Relaxed structures: ZrTiGe2O8

In ZrTiGe2O8, one Ge atom in 4 (site 1 of 2) was replaced by Al, Si or Pd. All runs used one cell of 24 atoms, in which the atoms and the lattice relaxed.

ZrTiGe2O8 (P2), relaxed in r2SCAN:
{"group": "P2", "cell": {"a": 4.638, "b": 5.357, "c": 4.911, "beta": 91.87}, "sites": [["Ge", "1a", 0, 0.8329, 0], ["Ge", "1c", 0.5, 0.3287, 0], ["O", "2e", 0.1923, 0.8916, 0.6932], ["O", "2e", 0.251, 0.1009, 0.1799], ["O", "2e", 0.2612, 0.6, 0.1538], ["O", "2e", 0.2801, 0.3785, 0.6794], ["Ti", "1b", 0, 0.1873, 0.5], ["Zr", "1d", 0.5, 0.7091, 0.5]]}

ZrTiGe2O8 (P2), relaxed in PBEsol:
{"group": "P2", "cell": {"a": 4.649, "b": 5.343, "c": 4.907, "beta": 91.95}, "sites": [["Ge", "1a", 0, 0.3276, 0], ["Ge", "1c", 0.5, 0.832, 0], ["O", "2e", 0.2201, 0.3804, 0.322], ["O", "2e", 0.2386, 0.598, 0.8439], ["O", "2e", 0.2488, 0.0984, 0.8172], ["O", "2e", 0.3067, 0.8932, 0.3073], ["Ti", "1d", 0.5, 0.1889, 0.5], ["Zr", "1b", 0, 0.7115, 0.5]]}

ZrTiGe2O8 (P2), relaxed in r2SCAN+D3(BJ)-ATM:
{"group": "P2", "cell": {"a": 4.634, "b": 5.341, "c": 4.902, "beta": 91.91}, "sites": [["Ge", "1a", 0, 0.8324, 0], ["Ge", "1c", 0.5, 0.3284, 0], ["O", "2e", 0.1921, 0.892, 0.6935], ["O", "2e", 0.2517, 0.1002, 0.1804], ["O", "2e", 0.2609, 0.5993, 0.154], ["O", "2e", 0.2801, 0.3791, 0.6794], ["Ti", "1b", 0, 0.1879, 0.5], ["Zr", "1d", 0.5, 0.7102, 0.5]]}

Al substituting for Ge (site 1 of 2) in ZrTiGe2O8 (P2), 1 in 4, spin-polarized, relaxed in r2SCAN:
24
Lattice="-4.5534 0 -4.8509 4.7115 0 -4.997 4.6324 -5.357 -0.0731" pbc="T T T"
O 1.348 -2.123 -9.114
O 3.474 -3.333 -8.308
O -0.766 -0.586 -8.305
Ti 4.689 -4.378 -7.359
Zr 2.435 -1.54 -7.422
O 6.023 -3.345 -6.589
O 1.396 -3.333 -6.536
O 0.983 -0.586 -6.46
O 3.55 -4.79 -5.837
O 3.522 -2.123 -5.73
O -1.15 -2.152 -5.641
Ge 2.367 -3.578 -4.958
Ge 7.056 -3.578 -5.036
Ge 4.712 -0.846 -4.997
Al 0.079 -0.905 -4.924
O 5.873 -4.79 -4.157
O 1.308 -2.152 -4.207
O 1.225 -4.818 -4.08
O 3.4 -3.345 -3.405
O -0.825 -0.586 -3.388
Ti 4.734 -4.378 -2.635
Zr 2.356 -1.613 -2.499
O 0.924 -0.586 -1.543
O 3.487 -4.818 -0.917

Al substituting for Ge (site 1 of 2) in ZrTiGe2O8 (P2), 1 in 4, spin-polarized, relaxed in PBEsol:
24
Lattice="-4.5607 0 -4.8397 4.7268 0 -4.9926 4.6438 -5.34 -0.0765" pbc="T T T"
O 1.358 -2.13 -9.088
O 3.489 -3.313 -8.293
O -0.767 -0.574 -8.29
Ti 4.708 -4.355 -7.353
Zr 2.446 -1.519 -7.412
O 6.041 -3.324 -6.592
O 1.403 -3.313 -6.532
O 0.99 -0.578 -6.454
O 3.563 -4.79 -5.838
O 3.535 -2.13 -5.737
O -1.148 -2.149 -5.643
Ge 7.08 -3.574 -5.037
Ge 4.727 -0.852 -4.993
Ge 2.374 -3.574 -4.949
Al 0.083 -0.907 -4.916
O 1.314 -2.149 -4.19
O 1.234 -4.818 -4.053
O 5.891 -4.79 -4.148
O 3.413 -3.324 -3.394
O -0.824 -0.578 -3.379
Ti 4.746 -4.355 -2.632
Zr 2.363 -1.594 -2.496
O 0.933 -0.574 -1.543
O 3.493 -4.818 -0.939

Al substituting for Ge (site 1 of 2) in ZrTiGe2O8 (P2), 1 in 4, spin-polarized, relaxed in r2SCAN+D3(BJ)-ATM:
24
Lattice="-4.5479 0 -4.8399 4.7095 0 -4.9891 4.6287 -5.3403 -0.0746" pbc="T T T"
O 1.349 -2.121 -9.096
O 3.474 -3.319 -8.294
O -0.76 -0.582 -8.29
Zr 2.436 -1.53 -7.409
Ti 4.689 -4.36 -7.348
O 6.02 -3.331 -6.579
O 1.397 -3.319 -6.524
O 0.984 -0.582 -6.447
O 3.545 -4.781 -5.829
O 3.523 -2.121 -5.722
O -1.145 -2.148 -5.631
Ge 7.051 -3.569 -5.029
Ge 4.71 -0.847 -4.989
Ge 2.368 -3.569 -4.95
Al 0.081 -0.903 -4.915
O 1.307 -2.148 -4.198
O 1.229 -4.807 -4.07
O 5.874 -4.781 -4.149
O 3.399 -3.331 -3.399
O -0.823 -0.582 -3.383
Ti 4.73 -4.36 -2.631
Zr 2.355 -1.601 -2.495
O 0.922 -0.582 -1.539
O 3.481 -4.807 -0.92

Si substituting for Ge (site 1 of 2) in ZrTiGe2O8 (P2), 1 in 4, relaxed in r2SCAN:
24
Lattice="-4.5144 0 -4.781 4.7155 0 -4.9666 4.6149 -5.3069 -0.0928" pbc="T T T"
O 1.387 -2.129 -9.013
O 3.483 -3.297 -8.228
O -0.723 -0.565 -8.232
Zr 2.458 -1.48 -7.357
Ti 4.726 -4.325 -7.328
O 6.055 -3.288 -6.555
O 1.434 -3.297 -6.486
O 0.971 -0.616 -6.305
O 3.59 -4.797 -5.782
O 3.53 -2.129 -5.701
O -1.043 -2.075 -5.565
Ge 7.049 -3.557 -5.014
Ge 4.716 -0.869 -4.967
Ge 2.382 -3.557 -4.919
Si 0.101 -0.915 -4.874
O 5.841 -4.797 -4.151
O 1.244 -2.075 -4.183
O 1.255 -4.788 -3.99
O 3.376 -3.288 -3.378
O -0.77 -0.616 -3.443
Ti 4.705 -4.325 -2.605
Zr 2.358 -1.545 -2.483
O 0.924 -0.565 -1.515
O 3.46 -4.788 -0.977

Si substituting for Ge (site 1 of 2) in ZrTiGe2O8 (P2), 1 in 4, relaxed in PBEsol:
24
Lattice="-4.5146 0 -4.7733 4.7295 0 -4.9716 4.6221 -5.2913 -0.0991" pbc="T T T"
O 1.4 -2.136 -9.002
O 3.498 -3.281 -8.223
O -0.721 -0.553 -8.231
Zr 2.472 -1.467 -7.358
Ti 4.746 -4.308 -7.335
O 6.072 -3.267 -6.571
O 1.446 -3.281 -6.494
O 0.986 -0.611 -6.311
O 3.613 -4.798 -5.789
O 3.545 -2.136 -5.715
O -1.037 -2.074 -5.569
Ge 7.069 -3.548 -5.026
Ge 4.729 -0.875 -4.972
Ge 2.39 -3.548 -4.917
Si 0.107 -0.897 -4.872
O 5.846 -4.798 -4.155
O 1.252 -2.074 -4.176
O 1.265 -4.787 -3.971
O 3.387 -3.267 -3.372
O -0.771 -0.611 -3.433
Ti 4.713 -4.308 -2.608
Zr 2.365 -1.527 -2.486
O 0.936 -0.553 -1.514
O 3.465 -4.787 -1

Si substituting for Ge (site 1 of 2) in ZrTiGe2O8 (P2), 1 in 4, relaxed in r2SCAN+D3(BJ)-ATM:
24
Lattice="-4.5083 0 -4.7711 4.7123 0 -4.9593 4.6103 -5.2913 -0.0941" pbc="T T T"
O 1.386 -2.127 -8.997
O 3.481 -3.285 -8.215
O -0.72 -0.561 -8.22
Ti 4.724 -4.309 -7.317
Zr 2.458 -1.471 -7.345
O 1.435 -3.285 -6.475
O 6.051 -3.275 -6.546
O 0.972 -0.613 -6.294
O 3.586 -4.787 -5.774
O 3.531 -2.127 -5.693
O -1.039 -2.073 -5.555
Ge 7.044 -3.547 -5.008
Ge 4.712 -0.87 -4.959
Ge 2.381 -3.547 -4.91
Si 0.102 -0.912 -4.865
O 1.243 -2.073 -4.176
O 5.839 -4.787 -4.145
O 1.258 -4.777 -3.98
O 3.374 -3.275 -3.373
O -0.767 -0.613 -3.436
Ti 4.701 -4.309 -2.601
Zr 2.356 -1.534 -2.48
O 0.924 -0.561 -1.51
O 3.454 -4.777 -0.98

Pd substituting for Ge (site 1 of 2) in ZrTiGe2O8 (P2), 1 in 4, relaxed in r2SCAN:
24
Lattice="-4.5585 0 -4.9084 4.7109 0 -5.0508 4.6347 -5.3992 -0.0712" pbc="T T T"
O 1.359 -2.161 -9.232
O 3.466 -3.388 -8.441
Ti 4.828 -4.398 -7.636
Zr 2.432 -1.68 -7.505
O 6.024 -3.363 -6.67
O 1.034 -0.572 -6.654
O 1.397 -3.388 -6.569
O 3.541 -4.826 -5.957
O -1.151 -2.194 -5.779
O 3.504 -2.161 -5.778
Ge 7.027 -3.592 -5.103
Ge 4.711 -0.934 -5.051
Ge 2.395 -3.592 -4.999
Pd 0.076 -0.783 -4.98
O 1.303 -2.194 -4.18
O 1.219 -4.829 -4.14
O 5.881 -4.826 -4.145
O 3.8 -0.597 -3.533
O 3.398 -3.363 -3.432
O -0.881 -0.572 -3.305
Ti 4.594 -4.398 -2.466
Zr 2.355 -1.552 -2.525
O 0.911 -0.597 -1.518
O 3.492 -4.829 -0.911

Pd substituting for Ge (site 1 of 2) in ZrTiGe2O8 (P2), 1 in 4, relaxed in PBEsol:
24
Lattice="-4.5597 0 -4.8983 4.7222 0 -5.0498 4.641 -5.3784 -0.0757" pbc="T T T"
O 1.37 -2.162 -9.211
O 3.478 -3.368 -8.424
O -0.757 -0.587 -8.425
Ti 4.833 -4.375 -7.619
Zr 2.442 -1.653 -7.499
O 6.043 -3.341 -6.674
O 1.406 -3.368 -6.574
O 1.038 -0.57 -6.64
O 3.556 -4.823 -5.967
O -1.139 -2.186 -5.777
O 3.515 -2.162 -5.787
Ge 7.044 -3.584 -5.101
Ge 2.401 -3.584 -4.998
Ge 4.722 -0.925 -5.05
Pd 0.081 -0.79 -4.974
O 1.302 -2.186 -4.171
O 1.223 -4.823 -4.123
O 5.889 -4.823 -4.132
O 3.402 -3.341 -3.426
O -0.876 -0.57 -3.308
Ti 4.611 -4.375 -2.481
Zr 2.361 -1.538 -2.525
O 0.919 -0.587 -1.524
O 3.499 -4.823 -0.927

Pd substituting for Ge (site 1 of 2) in ZrTiGe2O8 (P2), 1 in 4, relaxed in r2SCAN+D3(BJ)-ATM:
24
Lattice="-4.5525 0 -4.8991 4.707 0 -5.0434 4.6298 -5.3837 -0.0722" pbc="T T T"
O 1.359 -2.158 -9.216
O 3.464 -3.375 -8.428
O -0.755 -0.594 -8.427
Ti 4.824 -4.382 -7.624
Zr 2.431 -1.67 -7.493
O 6.019 -3.351 -6.659
O 1.397 -3.375 -6.558
O 1.033 -0.569 -6.642
O 3.536 -4.815 -5.951
O -1.146 -2.191 -5.77
O 3.503 -2.158 -5.769
Ge 7.019 -3.584 -5.095
Ge 2.395 -3.584 -4.992
Ge 4.707 -0.932 -5.043
Pd 0.077 -0.784 -4.971
O 1.3 -2.191 -4.172
O 1.222 -4.819 -4.132
O 5.878 -4.815 -4.136
O 3.395 -3.351 -3.428
O -0.878 -0.569 -3.301
Ti 4.59 -4.382 -2.463
Zr 2.354 -1.544 -2.522
O 0.91 -0.594 -1.515
O 3.485 -4.819 -0.911
